Ta6PtAl (P-4m2)

Ta6PtAl was derived from Mo6PtAl (P-4m2; itself made from Mo3Al by substitution) by replacing Mo by Ta.

PBEsol: plane-wave DFT (VASP), gave the structure
PET-OMat-S: machine-learned potential, relaxed for itself

Computing times, on virtual CPUs of a shared server
Method | k-points | One run
PBEsol (VASP) | 7×7×4 | 3.5 min on 4 CPUs
PET-OMat-S | n/a | under 1 s on 1 CPU
One run is the wall time to compute the 16-atom cell from scratch, at fixed geometry with those k-points, plus any analysis of its bands, orbitals and charges, which differs between methods.

The density of states is a broadened average over interpolated bands, and can be 20% or more from the value at the Fermi level itself.

Property | PBEsol | PET-OMat-S
Formation energy (eV/atom) | −0.293 | −0.300
Volume per atom (Å³) | 16.97 | 17.51
Bulk modulus (GPa) | n/a | 190
Density of states within 0.4 eV of E_F (states/eV per atom) | 0.88 | n/a

It has no band gap in PBEsol, and the states at the Fermi level are mainly Ta d.

At 0 K, PET-OMat-S finds no imaginary vibration in a supercell of 64 atoms.

{"space_group": "P-4m2 (No. 115)", "abc_angstrom": [5.133, 5.133, 10.304], "angles": [90, 90, 90], "sites": [["Al", "2g", 0.5, 0, 0.1243], ["Ta", "4j", 0, 0.2498, 0.1249], ["Ta", "2f", 0.5, 0.5, 0.2555], ["Ta", "1b", 0.5, 0.5, 0], ["Ta", "4j", 0.2495, 0, 0.3736], ["Ta", "1c", 0.5, 0.5, 0.5], ["Pt", "2g", 0, 0.5, 0.3776]]}